Computed properties of PtCuAl2 (P21)

The starting structure is that of PtAl (P2_13), with half of the Pt replaced by Cu in one ordered arrangement.

GPAW relaxed the cell in PBEsol, with GPAW's PBE PAW data sets, plane waves to 550 eV, Gaussian smearing of 0.1 eV. A copy was also relaxed with the machine-learned potential MACE-MPA-0.

Computing times, on virtual CPUs of a shared server
Method | k-points | One run
PBEsol (GPAW) | 8×8×8 | 90 s on 8 CPUs
MACE-MPA-0 | n/a | under 1 s on 1 CPU
One run is the wall time to compute the 8-atom cell from scratch, at fixed geometry with those k-points, plus any analysis of its bands, orbitals and charges, which differs between methods.

The density of states is a broadened average over interpolated bands, and can be 20% or more from the value at the Fermi level itself.

The crystal is monoclinic (P21). Its primitive cell in extended XYZ format, in Å:
8
Lattice="4.739 0 -0.0462 0 4.8775 0 -0.0469 0 4.8315" pbc="T T T"
Al 2.817 0.733 4.032
Al 1.875 3.171 0.753
Al 0.433 4.161 3.176
Al 4.259 1.722 1.609
Cu 4.254 4.152 0.713
Cu 0.438 1.713 4.072
Pt 1.852 0.71 1.578
Pt 2.84 3.149 3.207

At 0 K, MACE-MPA-0 finds no imaginary vibration in a supercell of 64 atoms.

Property | Method and value
Formation energy (eV/atom) | PBEsol gives −0.634, MACE-MPA-0 gives −0.660
Volume per atom (Å³) | PBEsol gives 13.96, MACE-MPA-0 gives 14.11
Bulk modulus (GPa) | MACE-MPA-0 gives 155
Density of states at E_F (states/eV per atom) | PBEsol gives 0.26

It has no band gap in PBEsol. The force field EAM has no result, as it relaxes the parent to another structure.